Relaxed structures from a DFT study of Na on Li's site in LiTaO3 (R3c)

They can include metastable forms and reference structures, such as a clean host or a free molecule. Learned potentials proposed many of the starting structures, and made any amorphous part.

A periodic cell (Li15NaO48Ta16, charge +3, net moment 1 μB), relaxed in HSE06:
80
Lattice="5.1374 -8.8982 0 -5.1374 -8.8982 0 -5.1374 -2.9661 -9.201" pbc="T T T"
Li -5.161 -11.857 -9.156
Li -2.54 -7.486 -9.155
O -8.551 -12.455 -8.962
Ta -5.242 -6.185 -8.698
Ta -2.567 -10.369 -8.46
Ta -5.131 -14.777 -8.449
Ta -7.661 -10.263 -8.328
O -4.119 -4.178 -8.064
O -1.461 -11.677 -7.568
O -4.062 -16.112 -7.545
O -6.735 -15.029 -7.46
O -1.545 -15.007 -7.466
O -4.471 -13.269 -7.487
O -4.178 -10.582 -7.454
O -6.977 -8.802 -7.456
O -1.944 -8.832 -7.498
O -4.109 -7.183 -7.524
O -4.152 -19.378 -7.372
O -6.656 -11.621 -7.444
Li -2.464 -13.319 -7.017
Li -5.141 -17.678 -6.927
Li -5.04 -8.879 -6.835
Li -7.49 -13.315 -6.717
Ta -2.579 -16.294 -6.157
Ta -2.574 -7.387 -6.182
Ta -5.091 -11.83 -6.147
Ta -0.051 -11.712 -6.132
O -1.014 -13.15 -5.311
O -3.53 -3.223 -5.273
O -3.591 -17.576 -5.197
O -3.262 -14.762 -5.233
O -6.133 -13.155 -5.215
O -3.6 -8.687 -5.203
O -0.954 -7.638 -5.162
O -3.211 -5.854 -5.237
O -3.485 -12.013 -5.118
O -5.739 -10.325 -5.14
O -0.715 -10.317 -5.148
O -6.093 -7.589 -5.148
Li -2.629 -10.303 -4.67
Li -0.004 -14.755 -4.646
Li -0.078 -5.91 -4.622
Li -2.577 -1.5 -4.602
Ta -2.624 -13.432 -3.96
Ta -5.156 -8.843 -3.896
Ta -2.564 -4.434 -3.897
Ta -0.045 -8.883 -3.846
O -1.523 -14.631 -2.983
O -1.549 -5.766 -2.956
O -1.963 -2.894 -2.971
O -4.189 -13.611 -2.893
O 0.96 -13.555 -2.892
O -1.823 -11.891 -2.924
O 0.998 -10.213 -2.938
O 0.663 -7.405 -2.864
O -1.593 -17.992 -2.827
O -4.093 -10.099 -2.761
O -1.642 -9.128 -2.817
O -4.506 -7.387 -2.83
Li -5.168 -11.836 -2.484
Li -2.57 -7.348 -2.432
Li -2.515 -16.292 -2.261
Li 0.123 -11.9 -2.273
Ta -2.494 -10.679 -1.715
Ta -0.026 -14.748 -1.602
Ta 2.507 -10.386 -1.604
Ta -0.027 -6.063 -1.611
Na -5.206 -8.828 -0.846
O -1.194 -15.939 -0.681
O -3.609 -11.88 -0.739
O -0.987 -1.87 -0.657
O -0.607 -13.245 -0.606
O 1.504 -11.685 -0.64
O 1.966 -8.871 -0.576
O -1.138 -7.325 -0.647
O -3.581 -6.327 -0.557
O -0.809 -4.547 -0.591
O -0.995 -10.555 -0.542
O 1.498 -6.157 -0.522
Li 2.376 -13.363 -0.052

A periodic cell (Li15NaO48Ta16, charge +2), relaxed in HSE06:
80
Lattice="5.1374 -8.8982 0 -5.1374 -8.8982 0 -5.1374 -2.9661 -9.201" pbc="T T T"
Li -5.147 -11.873 -9.161
Li -2.516 -7.488 -9.156
O -8.494 -12.416 -9.118
Ta -5.169 -6.081 -8.641
Ta -2.609 -10.352 -8.458
Ta -5.113 -14.789 -8.448
Ta -7.683 -10.34 -8.371
O -4.076 -4.235 -8.068
O -1.496 -11.668 -7.569
O -4.049 -16.119 -7.541
O -6.716 -15.054 -7.47
O -1.518 -15 -7.464
O -4.466 -13.271 -7.493
O -4.202 -10.572 -7.458
O -7.033 -8.84 -7.481
O -1.94 -8.836 -7.497
O -4.103 -7.196 -7.51
O -4.189 -19.384 -7.416
O -6.647 -11.63 -7.436
Li -2.481 -13.32 -6.964
Li -5.131 -17.681 -6.913
Li -7.591 -13.329 -6.866
Li -5.09 -8.873 -6.81
Ta -2.565 -16.308 -6.152
Ta -0.042 -11.728 -6.166
Ta -2.578 -7.401 -6.172
Ta -5.116 -11.847 -6.141
O -1.001 -13.147 -5.313
O -3.526 -3.206 -5.283
O -3.591 -17.577 -5.189
O -3.226 -14.763 -5.23
O -6.134 -13.174 -5.218
O -0.692 -10.326 -5.156
O -3.584 -8.702 -5.192
O -6.074 -7.625 -5.178
O -0.949 -7.638 -5.161
O -3.219 -5.863 -5.239
O -3.478 -12.026 -5.148
O -5.737 -10.335 -5.141
Li -0.02 -14.788 -4.632
Li 2.564 -10.386 -4.593
Li -2.623 -10.332 -4.595
Li -0.049 -5.913 -4.612
Ta -2.608 -13.397 -3.941
Ta -5.145 -8.869 -3.855
Ta -2.584 -4.427 -3.921
Ta -0.047 -8.876 -3.831
O -1.518 -14.628 -2.992
O -1.967 -2.886 -2.996
O -4.193 -13.612 -2.906
O 0.948 -13.539 -2.905
O -1.883 -11.856 -2.898
O 0.99 -10.212 -2.931
O -4.5 -7.37 -2.869
O 0.644 -7.392 -2.859
O -1.566 -5.74 -2.936
O -1.609 -17.984 -2.845
O -4.096 -10.129 -2.791
O -1.65 -9.109 -2.808
Li -5.174 -11.839 -2.414
Li -2.58 -7.327 -2.406
Li -2.523 -16.29 -2.257
Li 0.066 -11.883 -2.241
Ta -0.022 -14.765 -1.609
Ta -2.513 -10.614 -1.627
Ta 2.514 -10.397 -1.608
Ta -0.045 -6.018 -1.598
O -1.211 -15.921 -0.692
O -3.564 -11.907 -0.741
O -1.131 -7.319 -0.65
O -0.971 -1.885 -0.707
O -0.585 -13.254 -0.608
O 1.546 -11.707 -0.63
O -0.913 -10.589 -0.586
O 1.978 -8.879 -0.576
O -3.571 -6.337 -0.592
O -0.72 -4.492 -0.569
O 1.502 -6.157 -0.528
Na -0.162 -17.718 -0.423
Li 2.455 -13.373 -0.007

A periodic cell (Li15NaO48Ta16), relaxed in HSE06:
80
Lattice="5.1374 -8.8982 0 -5.1374 -8.8982 0 -5.1374 -2.9661 -9.201" pbc="T T T"
Li -2.575 -16.318 -9.176
Li -5.128 -11.871 -9.174
Li -2.559 -7.412 -9.171
Ta -5.139 -14.831 -8.47
Ta -7.673 -10.371 -8.473
Ta -2.597 -10.358 -8.472
Ta -5.147 -5.967 -8.473
O -4.168 -19.5 -7.517
O -4.13 -16.139 -7.508
O -6.775 -15.044 -7.513
O -1.639 -15.048 -7.5
O -4.502 -13.298 -7.515
O -6.694 -11.689 -7.499
O -1.572 -11.654 -7.514
O -4.223 -10.585 -7.513
O -7.054 -8.839 -7.518
O -1.936 -8.845 -7.508
O -4.13 -7.261 -7.509
O -4.524 -4.429 -7.519
Li -2.565 -13.338 -6.881
Li -5.137 -8.898 -6.854
Li 0.008 -8.906 -6.882
Li -2.584 -4.454 -6.888
Ta -2.564 -16.316 -6.173
Ta -5.141 -11.867 -6.171
Ta 0.003 -11.867 -6.189
Ta -2.568 -7.423 -6.173
O -3.561 -17.63 -5.218
O -3.201 -14.783 -5.219
O -6.134 -13.181 -5.212
O -1.015 -13.163 -5.235
O -3.498 -12.066 -5.218
O -5.76 -10.337 -5.205
O -0.612 -10.329 -5.238
O -3.57 -8.722 -5.2
O -6.072 -7.631 -5.2
O -0.926 -7.625 -5.215
O -3.204 -5.891 -5.223
O -3.5 -3.195 -5.233
Li -0.008 -14.823 -4.581
Li -2.549 -10.375 -4.58
Li 0.005 -5.934 -4.572
Li -2.567 -1.5 -4.585
Ta -2.575 -13.343 -3.891
Ta -5.139 -8.899 -3.867
Ta 0.006 -8.897 -3.891
Ta -2.57 -4.456 -3.891
O -1.952 -2.921 -2.95
O -1.624 -18.016 -2.887
O -1.554 -14.635 -2.944
O -4.206 -13.55 -2.92
O 0.929 -13.551 -2.927
O -1.923 -11.816 -2.932
O -4.132 -10.192 -2.884
O 1.001 -10.215 -2.923
O -1.624 -9.127 -2.948
O -4.515 -7.375 -2.893
O 0.644 -7.371 -2.924
O -1.571 -5.765 -2.916
Li -2.55 -16.298 -2.267
Li 0 -11.863 -2.273
Li -2.559 -7.437 -2.27
Li -0.018 -2.961 -2.26
Ta -0.001 -14.793 -1.591
Ta -2.531 -10.404 -1.59
Ta 2.536 -10.409 -1.591
Ta 0.001 -5.936 -1.585
O -1.099 -16.018 -0.653
O -3.039 -8.829 -0.656
O -0.633 -13.274 -0.623
O -3.569 -11.668 -0.602
O 1.545 -11.71 -0.62
O -0.904 -10.603 -0.617
O 1.963 -8.865 -0.605
O -0.976 -7.232 -0.602
O -3.521 -6.154 -0.6
O 1.618 -6.129 -0.602
O -0.63 -4.429 -0.607
O -0.989 -1.841 -0.65
Na -5.134 -8.898 -0.103

A periodic cell (Li15NaO48Ta16, charge +1, net moment 1 μB), relaxed in HSE06:
80
Lattice="5.1374 -8.8982 0 -5.1374 -8.8982 0 -5.1374 -2.9661 -9.201" pbc="T T T"
Li -2.678 -16.355 -9.178
Li -7.668 -16.31 -9.158
Li -5.121 -11.885 -9.151
Ta -5.221 -6.134 -8.612
Ta -5.138 -14.815 -8.464
Ta -7.658 -10.386 -8.483
Ta -2.594 -10.356 -8.466
O -4.169 -19.587 -7.521
O -4.118 -16.134 -7.517
O -6.768 -15.043 -7.504
O -1.617 -15.038 -7.496
O -4.491 -13.29 -7.512
O -6.677 -11.692 -7.503
O -1.546 -11.654 -7.514
O -4.219 -10.576 -7.505
O -7.069 -8.847 -7.518
O -1.942 -8.836 -7.501
O -4.14 -7.244 -7.514
O -4.443 -4.486 -7.457
Li -5.142 -17.752 -6.9
Li -2.543 -13.33 -6.905
Li -7.635 -13.349 -6.838
Li -5.138 -8.91 -6.819
Ta -2.57 -16.316 -6.17
Ta -5.128 -11.856 -6.169
Ta -2.568 -7.408 -6.168
Ta -0.026 -11.784 -6.132
O -0.994 -13.168 -5.256
O -3.58 -17.635 -5.227
O -3.202 -14.781 -5.218
O -6.143 -13.163 -5.214
O -3.49 -12.063 -5.211
O -5.755 -10.331 -5.202
O -0.668 -10.291 -5.211
O -3.575 -8.704 -5.199
O -6.079 -7.634 -5.199
O -0.929 -7.612 -5.203
O -3.217 -5.865 -5.236
O -3.525 -3.167 -5.203
Li -5.146 -14.803 -4.639
Li -0.017 -14.823 -4.58
Li -2.599 -10.355 -4.554
Li -2.553 -1.496 -4.584
Ta -2.579 -13.348 -3.897
Ta -5.141 -8.886 -3.863
Ta 0.001 -8.884 -3.882
Ta -2.573 -4.452 -3.884
O -1.545 -14.631 -2.953
O -1.62 -18.015 -2.878
O -4.201 -13.547 -2.909
O 0.935 -13.544 -2.91
O -1.924 -11.817 -2.928
O -4.124 -10.187 -2.891
O 0.994 -10.205 -2.92
O -1.618 -9.115 -2.928
O -4.517 -7.37 -2.886
O 0.684 -7.37 -2.918
O -1.564 -5.771 -2.93
O -1.951 -2.914 -2.943
Li -5.158 -11.826 -2.381
Li -2.497 -16.305 -2.257
Li 0 -11.867 -2.251
Li -2.591 -7.445 -2.273
Ta -0.007 -14.783 -1.59
Ta -2.532 -10.409 -1.589
Ta 2.528 -10.399 -1.589
Ta 0.026 -6.005 -1.641
O -1.124 -16 -0.658
O -0.629 -13.266 -0.617
O -3.595 -11.66 -0.586
O 1.544 -11.706 -0.621
O -0.907 -10.602 -0.613
O 1.966 -8.862 -0.597
O -3.049 -8.842 -0.649
O -0.976 -7.245 -0.61
O -3.54 -6.179 -0.584
O 1.594 -6.112 -0.583
O -0.709 -4.482 -0.628
O -0.982 -1.834 -0.633
Na -5.154 -8.876 -0.165

A periodic cell (Li15NaO48Ta16, charge +4), relaxed in DD-RSH-CAM:
80
Lattice="5.1374 -8.8982 0 -5.1374 -8.8982 0 -5.1374 -2.9661 -9.201" pbc="T T T"
Li -2.711 -16.397 -9.175
Li -5.163 -11.88 -9.157
Li -7.6 -16.176 -9.142
Ta -2.67 -10.215 -8.641
Ta -5.202 -6.295 -8.573
Ta -5.071 -14.821 -8.455
O -0.557 -12.645 -8.408
Ta -7.682 -10.452 -8.431
O -1.498 -11.981 -7.62
Li -5.099 -17.827 -7.525
O -4.06 -16.148 -7.501
O -6.711 -15.123 -7.48
O -6.642 -11.706 -7.452
O -4.129 -10.643 -7.476
O -4.098 -7.296 -7.462
O -4.193 -19.658 -7.432
O -1.511 -15.108 -7.37
O -4.484 -13.338 -7.428
O -7.091 -8.911 -7.436
O -1.916 -8.926 -7.446
Li -2.553 -13.522 -6.779
Li -5.139 -8.976 -6.836
Li -7.334 -13.426 -6.721
Ta -5.045 -11.855 -6.177
Ta -2.519 -7.419 -6.155
Ta -2.576 -16.381 -6.144
Ta 0.011 -11.695 -5.968
O -3.14 -5.839 -5.255
O -3.145 -14.797 -5.197
O -0.958 -13.139 -5.231
O -5.684 -10.355 -5.156
O -3.562 -17.648 -5.107
O -6.12 -13.11 -5.138
O -3.473 -12.083 -5.132
O -0.722 -10.309 -5.096
O -3.529 -8.694 -5.144
O -6.08 -7.68 -5.13
O -0.919 -7.571 -5.104
O -3.514 -3.161 -5.139
Li -5.077 -14.737 -4.761
Li -7.611 -10.371 -4.692
Li -5.136 -5.921 -4.642
Li -2.621 -10.371 -4.454
Ta -2.554 -13.387 -3.86
Ta -5.086 -8.875 -3.917
Ta -0.042 -8.794 -3.886
Ta -2.545 -4.448 -3.842
Li -5.109 -11.846 -3.028
O -1.51 -14.649 -2.921
O -4.191 -13.596 -2.903
O 0.967 -13.567 -2.877
O 0.957 -10.215 -2.874
O -1.58 -9.148 -2.85
O -1.572 -5.782 -2.869
O -1.541 -18.093 -2.791
O -1.963 -11.863 -2.824
O -4.091 -10.172 -2.837
O -4.514 -7.406 -2.818
O 0.701 -7.396 -2.82
O -1.932 -2.933 -2.839
Li -2.43 -16.334 -2.471
Li -0.056 -11.907 -2.217
Li -2.595 -7.503 -2.237
Ta 2.371 -10.343 -1.684
Ta -0.042 -6.021 -1.674
Ta 0.028 -14.772 -1.584
Ta -2.518 -10.427 -1.54
Na -5.074 -8.853 -1.062
O -1.104 -15.998 -0.609
O -0.584 -13.285 -0.573
O 1.584 -11.687 -0.582
O -0.904 -10.649 -0.554
O -2.98 -8.832 -0.614
O 1.946 -8.818 -0.621
O -0.754 -4.471 -0.591
O -0.968 -7.193 -0.538
O -3.586 -6.217 -0.481
O 1.569 -6.009 -0.518
O -3.659 -11.522 -0.374
O 4.037 -10.553 -0.166

A periodic cell (Li15NaO48Ta16, charge +3, net moment 1 μB), relaxed in DD-RSH-CAM:
80
Lattice="5.1374 -8.8982 0 -5.1374 -8.8982 0 -5.1374 -2.9661 -9.201" pbc="T T T"
Li -5.169 -11.862 -9.165
Li -2.541 -7.489 -9.164
O -8.568 -12.445 -8.958
Ta -5.238 -6.182 -8.706
Ta -5.132 -14.774 -8.452
Ta -2.563 -10.373 -8.469
Ta -7.665 -10.255 -8.321
O -4.128 -4.167 -8.07
O -1.455 -11.658 -7.553
O -4.052 -16.094 -7.544
O -6.72 -15.045 -7.456
O -1.527 -15.016 -7.465
O -4.491 -13.272 -7.487
O -4.161 -10.596 -7.45
O -1.963 -8.837 -7.499
O -4.104 -7.165 -7.531
O -4.141 -19.382 -7.353
O -6.655 -11.602 -7.446
O -6.994 -8.8 -7.446
Li -2.458 -13.321 -7.027
Li -5.141 -17.671 -6.938
Li -5.035 -8.88 -6.844
Li -7.478 -13.314 -6.722
Ta -2.58 -16.285 -6.152
Ta -5.092 -11.833 -6.153
Ta -2.575 -7.382 -6.186
Ta -0.053 -11.703 -6.122
O -1.017 -13.131 -5.307
O -3.545 -3.235 -5.267
O -3.599 -17.557 -5.194
O -3.243 -14.762 -5.226
O -6.142 -13.138 -5.217
O -3.606 -8.674 -5.207
O -0.968 -7.653 -5.159
O -3.194 -5.858 -5.236
O -3.5 -12.03 -5.114
O -5.72 -10.328 -5.139
O -0.701 -10.315 -5.136
O -6.102 -7.604 -5.142
Li -0.006 -14.752 -4.656
Li -2.632 -10.306 -4.693
Li -0.084 -5.907 -4.633
Li -2.573 -1.502 -4.605
Ta -2.621 -13.438 -3.959
Ta -5.151 -8.842 -3.896
Ta -2.565 -4.439 -3.902
Ta -0.044 -8.877 -3.84
O -1.513 -14.617 -2.978
O -1.545 -5.748 -2.953
O -1.982 -2.899 -2.969
O -4.177 -13.624 -2.89
O 0.972 -13.572 -2.884
O -1.842 -11.897 -2.917
O 1.007 -10.197 -2.936
O 0.642 -7.408 -2.854
O -1.577 -18.009 -2.824
O -4.086 -10.092 -2.761
O -1.631 -9.142 -2.813
O -4.518 -7.394 -2.825
Li -5.175 -11.837 -2.493
Li -2.57 -7.344 -2.444
Li -2.509 -16.297 -2.265
Li 0.128 -11.907 -2.283
Ta -2.495 -10.68 -1.722
Ta -0.026 -14.76 -1.601
Ta 2.509 -10.386 -1.605
Ta -0.031 -6.064 -1.613
Na -5.226 -8.839 -0.856
O -1.195 -15.935 -0.681
O -3.611 -11.861 -0.739
O -0.997 -1.885 -0.657
O -0.588 -13.255 -0.602
O 1.496 -11.67 -0.643
O 1.987 -8.878 -0.574
O -1.146 -7.307 -0.637
O -0.787 -4.551 -0.582
O -1.015 -10.571 -0.541
O -3.591 -6.337 -0.545
O 1.49 -6.175 -0.521
Li 2.378 -13.353 -0.061

A periodic cell (Li15NaO48Ta16, charge +2), relaxed in DD-RSH-CAM:
80
Lattice="5.1374 -8.8982 0 -5.1374 -8.8982 0 -5.1374 -2.9661 -9.201" pbc="T T T"
Li -5.153 -11.876 -9.172
Li -2.517 -7.489 -9.167
O -8.506 -12.408 -9.121
Ta -5.163 -6.079 -8.644
Ta -2.608 -10.351 -8.461
Ta -5.115 -14.791 -8.449
Ta -7.689 -10.336 -8.366
O -4.075 -4.227 -8.084
O -1.49 -11.65 -7.559
O -4.04 -16.102 -7.539
O -6.704 -15.07 -7.465
O -1.504 -15.009 -7.462
O -4.488 -13.273 -7.493
O -4.187 -10.592 -7.453
O -7.049 -8.84 -7.48
O -1.956 -8.836 -7.499
O -4.093 -7.177 -7.509
O -4.178 -19.389 -7.399
O -6.643 -11.615 -7.437
Li -2.477 -13.32 -6.972
Li -5.129 -17.675 -6.922
Li -7.591 -13.326 -6.881
Li -5.087 -8.875 -6.819
Ta -2.563 -16.309 -6.152
Ta -0.043 -11.72 -6.157
Ta -2.577 -7.4 -6.174
Ta -5.118 -11.846 -6.143
O -1.012 -13.129 -5.307
O -3.541 -3.221 -5.274
O -3.598 -17.559 -5.188
O -3.205 -14.765 -5.226
O -6.144 -13.159 -5.218
O -3.593 -8.687 -5.194
O -0.959 -7.65 -5.159
O -6.083 -7.638 -5.175
O -3.201 -5.868 -5.233
O -3.493 -12.044 -5.143
O -5.72 -10.336 -5.14
O -0.681 -10.326 -5.149
Li -0.022 -14.786 -4.639
Li -2.629 -10.334 -4.612
Li -0.052 -5.91 -4.623
Li -2.571 -1.489 -4.597
Ta -2.609 -13.399 -3.938
Ta -5.145 -8.87 -3.857
Ta -2.583 -4.429 -3.921
Ta -0.047 -8.876 -3.831
O -1.51 -14.613 -2.987
O -1.984 -2.889 -2.993
O -4.184 -13.629 -2.905
O 0.962 -13.558 -2.897
O -1.9 -11.857 -2.895
O 0.999 -10.194 -2.926
O -4.512 -7.372 -2.868
O 0.623 -7.394 -2.853
O -1.557 -5.726 -2.932
O -1.597 -17.999 -2.844
O -4.088 -10.118 -2.795
O -1.639 -9.124 -2.81
Li -5.177 -11.836 -2.423
Li -2.579 -7.324 -2.417
Li -2.517 -16.295 -2.26
Li 0.071 -11.887 -2.247
Ta -0.022 -14.771 -1.607
Ta -2.518 -10.616 -1.631
Ta 2.517 -10.397 -1.61
Ta -0.043 -6.017 -1.596
O -1.209 -15.924 -0.691
O -3.571 -11.896 -0.745
O -0.978 -1.895 -0.705
O -0.567 -13.262 -0.604
O 1.537 -11.689 -0.628
O -0.932 -10.606 -0.581
O 1.998 -8.882 -0.572
O -1.139 -7.299 -0.646
O -3.581 -6.35 -0.586
O -0.701 -4.489 -0.564
O 1.497 -6.176 -0.529
Na -0.172 -17.731 -0.411
Li 2.456 -13.361 -0.013

A periodic cell (Li15NaO48Ta16), relaxed in DD-RSH-CAM:
80
Lattice="5.1374 -8.8982 0 -5.1374 -8.8982 0 -5.1374 -2.9661 -9.201" pbc="T T T"
Li -2.575 -16.317 -9.185
Li -5.13 -11.871 -9.182
Li -2.559 -7.413 -9.18
Ta -5.139 -14.831 -8.472
Ta -7.676 -10.373 -8.476
Ta -2.593 -10.358 -8.475
Ta -5.147 -5.964 -8.477
O -4.157 -19.514 -7.515
O -4.124 -16.123 -7.506
O -6.763 -15.058 -7.51
O -1.625 -15.062 -7.497
O -4.519 -13.302 -7.512
O -6.688 -11.671 -7.496
O -1.565 -11.639 -7.513
O -4.208 -10.599 -7.511
O -7.073 -8.844 -7.516
O -1.955 -8.85 -7.504
O -4.126 -7.242 -7.507
O -4.541 -4.431 -7.516
Li -2.564 -13.338 -6.888
Li -5.137 -8.898 -6.864
Li 0.008 -8.906 -6.89
Li -2.584 -4.453 -6.896
Ta -2.564 -16.316 -6.175
Ta -5.141 -11.866 -6.173
Ta 0.002 -11.866 -6.192
Ta -2.569 -7.422 -6.175
O -3.567 -17.612 -5.215
O -3.184 -14.787 -5.215
O -6.14 -13.163 -5.209
O -1.02 -13.145 -5.232
O -3.51 -12.08 -5.215
O -5.743 -10.34 -5.203
O -0.594 -10.333 -5.234
O -3.576 -8.705 -5.198
O -6.083 -7.645 -5.198
O -0.938 -7.639 -5.211
O -3.186 -5.894 -5.219
O -3.512 -3.209 -5.23
Li -0.009 -14.823 -4.589
Li -2.55 -10.376 -4.588
Li 0.004 -5.934 -4.579
Li -2.568 -1.5 -4.593
Ta -2.574 -13.342 -3.893
Ta -5.139 -8.899 -3.869
Ta 0.006 -8.898 -3.892
Ta -2.571 -4.455 -3.892
O -1.611 -18.03 -2.885
O -1.548 -14.619 -2.941
O -4.193 -13.564 -2.916
O 0.94 -13.566 -2.922
O -1.942 -11.818 -2.926
O -4.126 -10.174 -2.882
O 1.008 -10.198 -2.918
O -1.612 -9.14 -2.945
O -4.533 -7.379 -2.89
O 0.626 -7.375 -2.92
O -1.566 -5.747 -2.912
O -1.97 -2.925 -2.947
Li -2.549 -16.299 -2.273
Li 0 -11.863 -2.281
Li -2.56 -7.438 -2.277
Li -0.017 -2.959 -2.267
Ta -0.004 -14.795 -1.59
Ta -2.532 -10.4 -1.59
Ta 2.54 -10.409 -1.591
Ta 0.001 -5.935 -1.583
O -3.031 -8.832 -0.652
O -1.1 -16.009 -0.65
O -0.615 -13.278 -0.62
O 1.539 -11.691 -0.617
O -3.573 -11.649 -0.6
O -0.917 -10.616 -0.614
O 1.98 -8.87 -0.602
O -0.984 -7.215 -0.6
O -3.534 -6.167 -0.597
O 1.607 -6.145 -0.599
O -0.612 -4.431 -0.604
O -0.997 -1.847 -0.647
Na -5.134 -8.898 -0.107

A periodic cell (Li15NaO48Ta16, charge +1, net moment 1 μB), relaxed in DD-RSH-CAM:
80
Lattice="5.1374 -8.8982 0 -5.1374 -8.8982 0 -5.1374 -2.9661 -9.201" pbc="T T T"
Li -2.684 -16.36 -9.188
Li -7.665 -16.315 -9.168
Li -5.123 -11.885 -9.16
Ta -5.218 -6.138 -8.614
Ta -5.137 -14.815 -8.464
Ta -7.661 -10.385 -8.48
Ta -2.594 -10.355 -8.464
O -4.16 -19.597 -7.516
O -4.108 -16.116 -7.517
O -6.758 -15.059 -7.5
O -1.604 -15.057 -7.492
O -4.511 -13.291 -7.509
O -6.669 -11.677 -7.5
O -1.534 -11.638 -7.515
O -4.207 -10.596 -7.499
O -7.091 -8.85 -7.513
O -1.958 -8.836 -7.5
O -4.13 -7.233 -7.515
O -4.442 -4.486 -7.456
Li -5.143 -17.741 -6.909
Li -2.539 -13.332 -6.915
Li -7.624 -13.35 -6.841
Li -5.139 -8.914 -6.83
Ta -2.57 -16.317 -6.17
Ta -5.126 -11.854 -6.166
Ta -2.57 -7.41 -6.167
Ta -0.024 -11.783 -6.131
O -1.005 -13.15 -5.253
O -3.592 -17.614 -5.224
O -3.183 -14.781 -5.216
O -6.156 -13.149 -5.216
O -3.499 -12.078 -5.206
O -5.738 -10.33 -5.199
O -0.652 -10.296 -5.209
O -3.585 -8.689 -5.197
O -6.088 -7.649 -5.195
O -0.941 -7.624 -5.198
O -3.197 -5.863 -5.234
O -3.534 -3.177 -5.194
Li -5.148 -14.801 -4.654
Li -0.018 -14.821 -4.59
Li -7.69 -10.392 -4.591
Li -2.6 -10.354 -4.561
Ta -2.578 -13.345 -3.894
Ta -5.14 -8.887 -3.862
Ta -0.003 -8.889 -3.883
Ta -2.574 -4.45 -3.879
O -1.535 -14.616 -2.95
O -1.61 -18.029 -2.873
O -4.192 -13.565 -2.908
O 0.945 -13.561 -2.905
O -1.943 -11.817 -2.924
O -4.113 -10.172 -2.892
O 1.004 -10.184 -2.914
O -1.609 -9.128 -2.92
O -4.535 -7.37 -2.883
O 0.662 -7.372 -2.914
O -1.554 -5.752 -2.929
O -1.966 -2.914 -2.939
Li -5.156 -11.825 -2.403
Li -2.495 -16.306 -2.265
Li 0 -11.866 -2.259
Li -2.595 -7.445 -2.279
Ta -0.007 -14.782 -1.588
Ta -2.534 -10.41 -1.589
Ta 2.53 -10.402 -1.588
Ta 0.023 -6.005 -1.638
O -1.132 -15.99 -0.657
O -0.611 -13.267 -0.614
O 1.536 -11.691 -0.617
O -3.606 -11.65 -0.59
O -0.92 -10.618 -0.608
O 1.986 -8.864 -0.593
O -3.041 -8.846 -0.642
O -0.988 -7.231 -0.613
O -3.549 -6.195 -0.582
O 1.582 -6.131 -0.582
O -0.691 -4.478 -0.622
O -0.988 -1.845 -0.629
Na -5.158 -8.872 -0.182

A periodic cell (Li15NaO48Ta16, charge +3, atomic moments summing to 0.9 μB), relaxed in r2SCAN:
80
Lattice="5.1374 -8.8982 0 -5.1374 -8.8982 0 -5.1374 -2.9661 -9.201" pbc="T T T"
Li -2.545 -16.304 -9.141
Li -5.213 -11.854 -9.139
O -1.384 -13.096 -8.994
Ta -2.722 -10.181 -8.689
Ta -7.701 -10.393 -8.466
Ta -5.097 -14.869 -8.447
Ta -5.071 -6.03 -8.342
O -1.572 -12.137 -8.058
O -4.263 -19.574 -7.579
O -4.127 -16.195 -7.475
O -6.797 -15.106 -7.547
O -4.491 -13.337 -7.474
O -6.687 -11.698 -7.485
O -4.174 -10.634 -7.522
O -7.056 -8.879 -7.465
O -1.938 -8.945 -7.47
O -4.137 -7.356 -7.459
O -1.611 -15.107 -7.446
O -4.424 -4.495 -7.401
Li -0.027 -8.995 -7.001
Li -7.61 -13.399 -6.913
Li -5.162 -8.986 -6.826
Li -2.638 -13.532 -6.722
Ta -5.106 -11.879 -6.181
Ta -2.544 -7.418 -6.155
Ta -2.563 -16.378 -6.148
Ta 0.148 -11.9 -6.148
O -1.025 -13.144 -5.286
O -0.625 -10.338 -5.325
O -3.196 -14.801 -5.224
O -6.136 -13.165 -5.169
O -3.459 -12.072 -5.229
O -5.736 -10.331 -5.206
O -3.526 -8.74 -5.157
O -0.873 -7.577 -5.229
O -3.169 -5.889 -5.2
O -3.44 -3.115 -5.154
O -3.521 -17.693 -5.126
O -6.063 -7.643 -5.138
Li -5.08 -14.777 -4.611
Li -0.007 -14.809 -4.593
Li -7.609 -10.377 -4.644
Li -2.503 -10.411 -4.63
Ta -0.047 -8.82 -3.961
Ta -2.561 -13.367 -3.903
Ta -5.083 -8.913 -3.896
Ta -2.534 -4.422 -3.847
O -1.527 -14.657 -2.964
O -4.225 -13.562 -2.962
O -1.646 -9.151 -2.986
O 0.919 -13.539 -2.944
O -1.923 -11.844 -2.904
O 0.888 -10.279 -2.921
O 0.594 -7.358 -2.9
O -1.61 -5.776 -2.863
O -1.566 -18.081 -2.756
O -4.147 -10.205 -2.825
O -4.493 -7.418 -2.829
O -1.93 -2.904 -2.82
Li -2.534 -16.3 -2.465
Li -5.08 -11.898 -2.418
Li -0.083 -11.946 -2.262
Li -2.568 -7.469 -2.253
Ta 2.287 -10.306 -1.7
Ta 0.035 -14.782 -1.606
Ta -2.484 -10.408 -1.608
Ta -0.09 -5.854 -1.613
Na -5.045 -8.892 -0.831
O -1.119 -16.022 -0.666
O -2.935 -8.789 -0.685
O 1.775 -8.729 -0.743
O -0.65 -4.242 -0.658
O -0.606 -13.252 -0.645
O -3.683 -11.549 -0.566
O -0.884 -10.633 -0.599
O -3.515 -6.142 -0.572
O 1.611 -5.925 -0.59
O 1.637 -11.682 -0.542
O -0.938 -7.135 -0.521
Li -2.493 -13.18 -0.04
